Relaxed structures: GdCo4B4

A uniaxial stress strained GdCo4B4 along [110]. Positive strain is tensile. Indices refer to the conventional cell of the ordered crystal (P42/nmc). The atoms and the rest of the lattice relaxed, so that the only stress is the imposed one.

GdCo4B4 (P42/nmc), spin-polarized, relaxed in PBE (VASP):
{"group": "P4_2/nmc", "origin": 2, "cell": {"a": 5.017, "c": 7.005}, "sites": [["B", "8g", 0.0752, 0.25, 0.9099], ["Co", "8g", 0.0041, 0.75, 0.3856], ["Gd", "2b", 0.25, 0.75, 0.75]]}

GdCo4B4 (P42/nmc), -1.2% uniaxial strain along [110], spin-polarized, relaxed in PBE (VASP):
{"group": "Ccce", "origin": 2, "cell": {"a": 7.01, "b": 7.122, "c": 7.02}, "sites": [["B", "16i", 0.162, 0.0869, 0.0902], ["Co", "16i", 0.1241, 0.1279, 0.3855], ["Gd", "4b", 0, 0.25, 0.75]]}

GdCo4B4 (P42/nmc), +1.2% uniaxial strain along [110], spin-polarized, relaxed in PBE (VASP):
{"group": "Ccce", "origin": 2, "cell": {"a": 7.069, "b": 7.18, "c": 6.99}, "sites": [["B", "16i", 0.1622, 0.0868, 0.41], ["Co", "16i", 0.1239, 0.1282, 0.1144], ["Gd", "4b", 0, 0.25, 0.75]]}

GdCo4B4 (P42/nmc), +2.4% uniaxial strain along [110], spin-polarized, relaxed in PBE (VASP):
{"group": "Ccce", "origin": 2, "cell": {"a": 7.044, "b": 7.265, "c": 6.975}, "sites": [["B", "16i", 0.1617, 0.0861, 0.4101], ["Co", "16i", 0.1247, 0.1293, 0.1145], ["Gd", "4b", 0, 0.25, 0.75]]}

GdCo4B4 (P42/nmc), +2.4% uniaxial strain along [110], other dimensions held, spin-polarized, relaxed in PBE (VASP):
{"group": "Ccce", "origin": 2, "cell": {"a": 7.095, "b": 7.265, "c": 7.005}, "sites": [["B", "16i", 0.1621, 0.0864, 0.4102], ["Co", "16i", 0.1241, 0.1289, 0.1144], ["Gd", "4b", 0, 0.25, 0.75]]}
